Computed properties of RbLiZnTe2 (I-4m2)

This crystal was derived from KLiZnTe2 (I-4m2) by replacing K by Rb.

Method
The geometry is from PBEsol (VASP, 520 eV cutoff) under symmetry constraints. Single-point runs followed with the hybrid HSE06 (VASP). Values from the machine-learned potential PET-OMAD-S and r2SCAN (GPAW) follow a separate relaxation.

Computing times, on virtual CPUs of a shared Intel Xeon server
Method | k-points | One run
PBEsol (VASP) | 6×6×6 | not given
r2SCAN (GPAW) | 6×6×6 | 3.7 min on 4 CPUs
DD-RSH-CAM (VASP) | 3×3×3 | not given
HSE06 (VASP) | 4×4×4 | not given
PET-OMAD-S | n/a | under 1 s on 1 CPU
One run is the wall time to compute the 5-atom cell from scratch, at fixed geometry with those k-points, plus any analysis of its bands, orbitals and charges, which differs between methods. One run of DD-RSH-CAM (VASP) leaves out the run for its permittivity. Semilocal runs correct the energies, forces and stresses of HSE06 (VASP) for a coarse k-mesh, and a single run's time leaves them out.

Spin-orbit coupling is left out of the properties listed below, though the crystal holds Te. The HSE06 k-mesh is coarse, which can put its gap about 0.05 eV off.

Structure
data_RbLiZnTe2
_symmetry_space_group_name_H-M 'I-4m2'
_symmetry_Int_Tables_number 119
_cell_length_a 4.382
_cell_length_b 4.382
_cell_length_c 14.97
_cell_angle_alpha 90
_cell_angle_beta 90
_cell_angle_gamma 90
loop_
_atom_site_label
_atom_site_fract_x
_atom_site_fract_y
_atom_site_fract_z
Li1 0 0.5 0.25
Rb1 0 0 0
Zn1 0.5 0 0.25
Te1 0 0 0.3566

Li has 4 Te at 2.71 Å; Zn has 4 Te at 2.71 Å.

Properties
Band gap (eV): PBEsol gives 1.55, HSE06 gives 2.53, r2SCAN gives 2.05
Formation energy (eV/atom): PBEsol gives −0.840, PET-OMAD-S gives −0.845, r2SCAN gives −1.022
Volume per atom (Å³): PBEsol gives 28.74, PET-OMAD-S gives 28.63, r2SCAN gives 29.84
Mean static permittivity: PBEsol gives 11.4
Bulk modulus (GPa): PBEsol gives 23, PET-OMAD-S gives 23, r2SCAN gives 23
Harmonic-mean electron mass (m_e): PBEsol gives 0.164, HSE06 gives 0.193, r2SCAN gives 0.202

In PBEsol the gap is direct; the valence edge is mainly Te p; the conduction edge is mainly Zn s and Te s.

Stability
At 0 K, PBEsol finds no imaginary vibration at the zone centre.